Crystal record: MgYAu2Zn2 (P-3m1)

MgYAu2Zn2 was derived from MgLaAu2Zn2 (P-3m1) by replacing La by Y.

How was it computed?
Our DFT code relaxed the cell in r2SCAN, with our DFT code's soft PAW datasets, plane waves to 500 eV, Gaussian smearing of 0.1 eV. A copy was also relaxed with PBEsol (our DFT code).

Computing times, on virtual CPUs of a shared AMD EPYC server
Method | k-points | One run
r2SCAN (our DFT code) | 9×9×5 | 26 s on 1 CPU
PBEsol (our DFT code) | 9×9×5 | 22 s on 1 CPU
revTPSS (VASP) | 9×9×5 | not given
SCAN+rVV10 (VASP) | 9×9×5 | not given
HSE06 (our DFT code) | 7×7×4 | 60 s on 2 CPUs
HSE12 (our DFT code) | 7×7×4 | 69 s on 2 CPUs
One run is the wall time to compute the 6-atom cell from scratch, at fixed geometry with those k-points, plus any analysis of its bands, orbitals and charges, which differs between methods.

The plasma energy is the unscreened one, from the bands' slopes on the Fermi surface, which was sampled on a fine grid of its own, and not on the k-mesh. It is not the plasmon's energy, which is shifted by transitions between bands. Among metals that have been measured, Drude fits to optical data mostly come within 10% of such values for simple and noble metals. They are up to about 40% lower for transition metals and their compounds, and lower still for strongly correlated ones. The mean over directions is a root mean square. Spin-orbit coupling can matter with Au: in tests on metals with 5d elements, it lowered the plasma energy by 5% typically and 17% at most. The resistivity is only the part that phonons cause in a perfect, ordered crystal, by the Boltzmann equation with harmonic phonons and no thermal expansion. In tests, half of 74 compounds measured 1.1 to 2 times r2SCAN's value, or 1.2 to 2.1 times PBEsol's, in part from their defects. A quarter measured more, carbides often several times as much, and a few about a third less than was computed. Spin-orbit coupling is left out, and can matter with Au: in tests with Ta, W, Re, Ir and Pt, leaving it out put the resistivity 4 to 36% low. The mean over directions is the inverse of the mean conductivity, and is near a polycrystal's value.

Where are the atoms?
The crystal is trigonal (P-3m1). Its primitive cell in extended XYZ format, in Å:
6
Lattice="4.4621 0 0 -2.231 3.8643 0 0 0 6.5766" pbc="T T T"
Mg 0 0 3.288
Zn 0 2.576 4.663
Zn 2.231 1.288 1.914
Y 0 0 0
Au 0 2.576 1.78
Au 2.231 1.288 4.796

What is known of its stability?
At 0 K, r2SCAN finds no imaginary vibration in a supercell of 108 atoms.

What does the calculation predict?
Formation energy (eV/atom): r2SCAN gives −0.610, PBEsol gives −0.573
Volume per atom (Å³): r2SCAN gives 18.90, PBEsol gives 18.45
Resistivity from phonons at 300 K (mean over directions), in μΩ cm: r2SCAN gives 17.2, PBEsol gives 21.6
Drude plasma energy (mean over directions), in eV: r2SCAN gives 6.08, PBEsol gives 5.97

It has no band gap in r2SCAN. It has none in HSE06 or HSE12 either.